Magnetic moments of SrFe2Al2O6 (I4cm)

The starting structure is that of SrCu2B2O6 (I4cm), with Cu replaced by Fe, and B replaced by Al.

Method
VASP relaxed the atoms and the lattice in PBE+U, with PBE PAW potentials (O, Al, Fe_pv, Sr_sv), a 520 eV cutoff, Gaussian smearing of 0.05 eV, U = 5.3 eV on Fe d and 4×4×4 k-points along the computed cell's own vectors. r2SCAN was run once at that geometry, with no U, from the same starting spins. The spins are collinear and spin–orbit coupling is left out, so no moment has an orbital part. An atom's moment is the part within a sphere round it, so the atoms' moments needn't add up to the cell's. In a test, such moments on V to Ni lay typically 0.2 to 0.4 μB from measured ordered moments. In a test, a search of spin orders like the one below ended with antiparallel spins for three in four known antiferromagnets, and with parallel ones for seven in eight ferromagnets.

Computing times, on virtual CPUs of a shared server
Method | k-points | Work | Runs | Total CPU time
PBE+U (VASP) | 4×4×4 | 1 cell of 22 atoms, relaxed | 10 | 6.3 h
r2SCAN (VASP) | 4×4×4 | 1 cell of 22 atoms, fixed geometry | 1 | 73 min
A total includes any relaxation, mostly from another method's geometry, and further runs for band edges, spin states, other properties or references, whose cells and meshes can differ.

A machine-learned potential finds that the relaxed structure, once disturbed, distorts and gains about 185 meV per atom or more. The relaxed crystal lies within 0.1 Å of the higher symmetry I4/mcm. In a test of crystals so near a higher symmetry, about one in twenty had stopped over 1 meV per atom short of its minimum. The PBE+U formation energy is against the pure elements, each relaxed by the same method but with no U on Fe. It includes the fitted corrections of Wang et al. (2021) that the Materials Project uses: −0.687 eV for each O and −2.256 eV for each Fe. In a test on known compounds, such values lay typically 0.05 eV per atom from measured enthalpies, and over 0.18 in one case of ten. It doesn't show whether the crystal is stable against other compounds.

Structure
The crystal is tetragonal (I4cm). Its 22-atom cell in JSON:
{"lattice_angstrom": [[-5.0071, 5.0071, 3.3123], [5.0071, -5.0071, 3.3123], [5.0071, 5.0071, -3.3123]], "species": ["O", "O", "O", "O", "O", "O", "O", "O", "O", "O", "O", "O", "Al", "Al", "Al", "Al", "Fe", "Fe", "Fe", "Fe", "Sr", "Sr"], "fractional": [[0.8451, 0.1632, 0.5], [0.6632, 0.3451, 0.5], [0.1632, 0.6632, 0.318], [0.3451, 0.8451, 0.682], [0.436, 0.1315, 0.0663], [0.0652, 0.3697, 0.9337], [0.5652, 0.6315, 0.6955], [0.936, 0.8697, 0.3045], [0.1315, 0.0652, 0.6955], [0.3697, 0.436, 0.3045], [0.6315, 0.936, 0.0663], [0.8697, 0.5652, 0.9337], [0.4613, 0.9613, 0.9197], [0.0416, 0.5416, 0.0803], [0.5416, 0.4613, 0.5], [0.9613, 0.0416, 0.5], [0.6446, 0.1446, 0.2854], [0.8591, 0.3591, 0.7146], [0.3591, 0.6446, 0.5], [0.1446, 0.8591, 0.5], [0.0007, 0.0007, 0.0], [0.5007, 0.5007, 0.0]]}

Spin moments in μB, in the same order of atoms:
PBE+U: 0.07 0.07 −0.07 −0.07 0.04 0.04 −0.04 −0.04 −0.04 −0.04 0.04 0.04 −0.01 −0.01 0.01 0.01 3.74 3.74 −3.74 −3.74 0.00 0.00
r2SCAN: 0.13 0.13 −0.13 −0.13 0.07 0.07 −0.07 −0.07 −0.07 −0.07 0.07 0.07 −0.01 −0.01 0.01 0.01 3.66 3.66 −3.66 −3.66 0.00 0.00

Results
Property | Method and value
Net spin moment of the 22-atom cell | PBE+U gives 0.00 μB, r2SCAN gives 0.00 μB
Formation energy | PBE+U gives −2.375 eV/atom
Volume | PBE+U gives 15.10 Å³ per atom

In PBE+U the state given has antiparallel spins that cancel, and a gap at the computed k-points. Its spins started with sizes of 5 μB on Fe. The crystal was first relaxed from a start with parallel spins, and two other patterns of signs were then tried at that geometry. The lower lay 3 meV per atom of Fe below the first state, so it was relaxed in its turn and is the one given. The first had parallel spins, with a net moment of 16.00 μB for this cell. So small a difference leaves the true order open. The relaxation kept the symmetry of the atoms and their starting spins. Any distortions of under 0.02 Å were then averaged out.